Relaxed structures: BeSO4

One point defect at a time was put into BeSO4: Be vacancy; Be interstitial; F interstitial. The perfect cell has 30 atoms. Its lattice was held, and the atoms relaxed.

A neutral Be vacancy in BeSO4 (I-4), 30-atom cell, spin-polarized, relaxed in PBEsol (Quantum ESPRESSO):
{"group": "I-4", "cell": {"a": 10.128, "c": 6.931}, "sites": [["Be", "8g", 0.1105, 0.3059, 0.9957], ["O", "8g", 0.0174, 0.1157, 0.6712], ["O", "8g", 0.0223, 0.6931, 0.8611], ["O", "8g", 0.0642, 0.6031, 0.3689], ["O", "8g", 0.1098, 0.1639, 0.1043], ["O", "8g", 0.1851, 0.748, 0.6223], ["S", "2c", 0, 0.5, 0.25], ["S", "8g", 0.0892, 0.8057, 0.7603]]}

A neutral Be interstitial in BeSO4 (I-4), 30-atom cell, relaxed in PBEsol (Quantum ESPRESSO):
31
Lattice="0 0 -6.9312 2.2646 6.7938 -3.4656 6.7938 -2.2646 3.4656" pbc="T T T"
O 5.134 5.479 -7.839
O 4.005 3.32 -7.476
S 4.633 4.511 -6.854
O 3.478 0.546 -6.117
O 5.731 3.956 -6.038
O 3.598 5.189 -6.035
Be 2.148 -0.051 -5.261
Be 2.359 4.686 -5.2
Be 6.932 4.464 -5.125
Be 1.498 2.457 -4.969
O 1.342 1.074 -4.731
O 2.686 3.365 -4.33
O 7.455 3.185 -4.198
O 6.121 1.117 -4.142
S 6.776 2.177 -3.369
O 3.411 5.965 -2.918
O 1.039 2.963 -2.664
S 2.543 3.238 -2.719
O 5.849 -1.77 -2.579
O 7.911 1.532 -2.55
O 3.268 1.92 -2.465
O 5.815 2.816 -2.459
Be 4.569 2.179 -1.556
O 8.404 3.608 -1.012
O 5.21 0.91 -0.824
O 0.678 1.12 -0.778
O 3.999 -1.2 -0.749
S 0.067 -0.021 -0.056
S 4.56 -0.099 0.063
O 5.593 -0.674 0.95
Be 6.799 -0.023 1.763

A neutral F interstitial in BeSO4 (I-4), 30-atom cell, spin-polarized, relaxed in PBEsol (Quantum ESPRESSO):
31
Lattice="0 0 -6.9312 2.2646 6.7938 -3.4656 6.7938 -2.2646 3.4656" pbc="T T T"
O 3.263 6.158 -9.434
O 3.966 3.467 -7.741
O 5.247 5.537 -7.713
S 4.6 4.488 -6.888
O 1.32 3.829 -6.325
O 3.447 0.535 -6.052
O 5.635 3.836 -6.06
O 3.579 5.125 -6.024
Be 2.341 4.488 -5.226
Be 6.798 4.509 -5.186
Be 2.287 -0.109 -5.14
O 2.677 3.123 -4.475
O 6.223 1.189 -4.303
O 7.393 3.348 -4.248
O 1.646 0.977 -4.113
S 2.226 2.162 -3.454
S 6.925 2.183 -3.467
S 2.272 6.728 -3.432
F 4.513 4.137 -3.288
O 5.692 -1.698 -2.684
O 3.423 1.79 -2.665
O 1.178 2.781 -2.612
O 6.048 2.614 -2.357
Be 4.471 3.012 -2.292
O 4.001 -1.027 -0.849
O 0.661 0.984 -0.785
O 8.512 3.374 -0.808
O 5.322 0.979 -0.592
S 4.58 -0.05 0.117
O 5.514 -0.771 1.037
Be 6.794 -0.1 1.793
